Crystal record: Al7InO12 (Pm)

Al7InO12 was modelled from Sc2O3 (Pnma) by replacing 12.5% of the Sc by In in an ordered pattern, then replacing Sc by Al.

How was it computed?
Our DFT code relaxed the cell in r2SCAN, with our DFT code's soft PAW datasets, plane waves to 500 eV, Gaussian smearing of 0.02 eV. That geometry also served for the hybrid HSE06 (VASP).

Computing times, on virtual CPUs of a shared AMD EPYC server
Method | k-points | One run
r2SCAN (our DFT code) | 5×8×2 | 92 s on 1 CPU
r2SCAN+rVV10 (our DFT code) | 5×8×2 | 49 s on 1 CPU
r2SCAN0 (our DFT code) | 3×5×1 | 70 s on 1 CPU
HSE06 (VASP) | 3×5×1 | not given
One run is the wall time to compute the 20-atom cell from scratch, at fixed geometry with those k-points, plus any analysis of its bands, orbitals and charges, which differs between methods.

An atom moved by 1.5 Å as the cell relaxed, so its bonds may not be those that it was built with. The cell's proportions changed by 28% as it relaxed.

What does the calculation predict?
Property | Method and value
Band gap (eV) | r2SCAN gives 3.39, HSE06 gives 4.48
Formation energy (eV/atom) | r2SCAN gives −2.859
Volume per atom (Å³) | r2SCAN gives 11.24
Harmonic-mean electron mass (m_e) | r2SCAN gives 0.434

In r2SCAN the gap is indirect; the valence edge is mainly O p. AK13 in the program VASP disagrees on the harmonic-mean electron mass, giving 0.673 m_e. The machine-learned potential SevenNet-0 disagrees on the volume per atom, giving 12.42 Å³.

What is known of its stability?
At 0 K, r2SCAN finds it unstable, with imaginary vibration at the zone centre (down to 30i cm⁻¹).

Where are the atoms?
The crystal is monoclinic (Pm). Its primitive cell in fractional coordinates:
a, b, c = 5.453, 2.864, 14.396 Å; α, β, γ = 90°, 88.64°, 90°
O 0.639 0.25 0.8977
O 0.3697 0.75 0.1079
O 0.8516 0.75 0.3849
O 0.1544 0.25 0.6082
O 0.6309 0.25 0.2363
O 0.3827 0.75 0.7616
O 0.8878 0.75 0.7552
O 0.1276 0.25 0.2559
O 0.877 0.25 0.0962
O 0.1428 0.75 0.9061
O 0.6006 0.75 0.587
O 0.3576 0.25 0.3948
In 0.7933 0.25 0.6586
Al 0.1768 0.75 0.3393
Al 0.6885 0.75 0.154
Al 0.3237 0.25 0.8476
Al 0.6724 0.25 0.3587
Al 0.31 0.75 0.6403
Al 0.8259 0.75 0.8752
Al 0.1875 0.25 0.1344